Crystal record: MoTiB2 (I41md)

This crystal was built from MoCrB2 (I41md; itself made from CrB by substitution) by replacing Cr by Mn, then replacing Mn by Ti.

How was it computed?
The geometry is from PBE (VASP, 520 eV cutoff) under symmetry constraints. Values from the machine-learned potential SevenNet-0 follow a separate relaxation.

Computing times, on virtual CPUs of a shared server
Method | k-points | One run
PBE (VASP) | 11×11×11 | 3.8 min on 1 CPU
r2SCAN (VASP) | 11×11×11 | 5.3 min on 2 CPUs
SevenNet-0 | n/a | under 1 s on 1 CPU
One run is the wall time to compute the 8-atom cell from scratch, at fixed geometry with those k-points, plus any analysis of its bands, orbitals and charges, which differs between methods.

The density of states is a broadened average over interpolated bands, and can be 20% or more from the value at the Fermi level itself.

Where are the atoms?
The crystal is tetragonal (I41md). Its primitive cell in fractional coordinates:
a, b, c = 3.126, 3.126, 8.75 Å; α, β, γ = 100.29°, 79.71°, 90°
B 0.0954 0.9046 0.8093
B 0.8454 0.6546 0.3093
B 0.154 0.346 0.692
B 0.404 0.596 0.192
Ti 0.949 0.051 0.102
Ti 0.699 0.801 0.602
Mo 0.3016 0.1984 0.3967
Mo 0.5516 0.4484 0.8967

What does the calculation predict?
Formation energy (eV/atom): PBE gives −0.805, SevenNet-0 gives −0.885
Volume per atom (Å³): PBE gives 10.34, SevenNet-0 gives 10.36
Bulk modulus (GPa): SevenNet-0 gives 256
Density of states at E_F (states/eV per atom): PBE gives 0.24

It has no band gap in PBE, and the states at the Fermi level are mainly Mo d and Ti d.

What is known of its stability?
At 0 K, SevenNet-0 finds no imaginary vibration in a supercell of 32 atoms.